Crystal record: Hf3PtCu2 (P4/mmm)

This crystal was modelled from Hf3RhCu2 (P4/mmm) by replacing Rh by Pt.

Method
Our DFT code relaxed the cell in r2SCAN, with our DFT code's soft PAW datasets, plane waves to 500 eV, Gaussian smearing of 0.1 eV. A copy was also relaxed with the hybrid HSE06 (our DFT code).

Computing times, on virtual CPUs of a shared AMD EPYC server
Method | k-points | One run
r2SCAN (our DFT code) | 12×12×4 | 55 s on 1 CPU
r2SCAN+SOC (our DFT code) | 12×12×4 | 74 s on 2 CPUs
TM (VASP) | 12×12×4 | not given
HSE06 (our DFT code) | 10×10×3 | 44 s on 6 CPUs
One run is the wall time to compute the 6-atom cell from scratch, at fixed geometry with those k-points, plus any analysis of its bands, orbitals and charges, which differs between methods.

The plasma energy is the unscreened one, from the bands' slopes on the Fermi surface, which was sampled on a fine grid of its own, and not on the k-mesh. It is not the plasmon's energy, which is shifted by transitions between bands. Among metals that have been measured, Drude fits to optical data mostly come within 10% of such values for simple and noble metals. They are up to about 40% lower for transition metals and their compounds, and lower still for strongly correlated ones. The mean over directions is a root mean square. Spin-orbit coupling can matter with Hf and Pt: in tests on metals with 5d elements, it lowered the plasma energy by 5% typically and 17% at most. The product ρλ of resistivity and mean free path follows from the Fermi surface alone, which was sampled on a fine grid of its own, and not on the k-mesh. It assumes one mean free path λ for all electrons, and gives neither ρ nor λ by itself. The smaller it is, the less resistivity a thin film's or wire's surfaces add. As a guide to real films it is rough: among metals that have been measured, fits to resistivity against thickness match it for some, and are larger for most, at times tenfold. The mean over directions is a harmonic one. Spin-orbit coupling can matter with Hf and Pt: in tests on W and Pt, it raised ρλ by 10 to 25%. HSE06 tends to make a metal's bands too wide and its moments too large, so a GGA is often nearer to measurement.

Structure
The crystal is tetragonal (P4/mmm). Its primitive cell in JSON:
{"lattice_angstrom": [[3.2973, 0.0, 0.0], [0.0, 3.2973, 0.0], [0.0, 0.0, 9.4723]], "species": ["Cu", "Cu", "Pt", "Hf", "Hf", "Hf"], "fractional": [[0.5, 0.5, 0.1566], [0.5, 0.5, 0.8434], [0.5, 0.5, 0.5], [0.0, 0.0, 0.0], [0.0, 0.0, 0.3277], [0.0, 0.0, 0.6723]]}

Stability
At 0 K, PBEsol in our DFT code finds an imaginary vibration in a supercell of 192 atoms, which may only come from too few k-points.

Properties
Property | Method and value
Formation energy (eV/atom) | r2SCAN gives −0.421, HSE06 gives −0.402
Volume per atom (Å³) | r2SCAN gives 17.16, HSE06 gives 17.46
Drude plasma energy (mean over directions), in eV | r2SCAN gives 3.82
Resistivity times mean free path, ρλ (mean over directions), in 10⁻¹⁶ Ω m² | r2SCAN gives 11.8

It has no band gap in r2SCAN. It has none in HSE06 either.